B4N3P (Pmm2)

The starting structure is that of BN (P-6m2), with 1/4 of the N replaced by P in one ordered arrangement.

How was it computed?
The geometry is from PBE+D3(BJ) (VASP, 520 eV cutoff) under symmetry constraints. Single-point runs followed with the hybrid HSE06 (VASP) and r2SCAN (VASP).

Computing times, on virtual CPUs of a shared server
Method | k-points | One run
PBE+D3(BJ) (VASP) | 10×4×6 | 80 s on 1 CPU
r2SCAN (VASP) | 10×4×6 | 3.7 min on 1 CPU
HSE06 (VASP) | 5×2×3 | 3.9 min on 1 CPU
One run is the wall time to compute the 8-atom cell from scratch, at fixed geometry with those k-points, plus any analysis of its bands, orbitals and charges, which differs between methods.

A machine-learned potential finds that this structure, once disturbed, distorts and gains at least 283 meV per atom. The HSE06 k-mesh misses a band edge, which was reached by a step of 0.22 eV along the PBE+D3(BJ) bands. The formation energy's elemental references include orthorhombic P. In PBE+D3(BJ), the conduction edge lies off the points of symmetry and was only roughly located, which at times puts the electron mass 10% or more off.

Where are the atoms?
The crystal is orthorhombic, Pmm2 (No. 25), with a = 2.671 Å, b = 6.589 Å, c = 4.726 Å. Its sites are B 1c (1/2, 0, 0.954), 1d (1/2, 1/2, 0.668), 1a (0, 0, 0.540), 1b (0, 1/2, 0.169); N 1c (1/2, 0, 0.661), 1b (0, 1/2, 0.834), 1d (1/2, 1/2, 0.335); P 1a (0, 0, 0.172).

What does the calculation predict?
Property | Method and value
Band gap (eV) | PBE+D3(BJ) gives 1.08, HSE06 gives 2.13, r2SCAN gives 1.39
Formation energy (eV/atom) | PBE+D3(BJ) gives −0.519
Volume per atom (Å³) | PBE+D3(BJ) gives 10.40
Harmonic-mean electron mass (m_e) | PBE+D3(BJ) gives 0.591, r2SCAN gives 0.605
Highest TO phonon at Γ (cm⁻¹) | PBE+D3(BJ) gives 1533

In PBE+D3(BJ) the gap is indirect; the valence edge is mainly B p and P p; the conduction edge is mainly B p.

What is known of its stability?
At 0 K, PBE+D3(BJ) finds it unstable, with imaginary vibration at the zone centre (down to 202i cm⁻¹).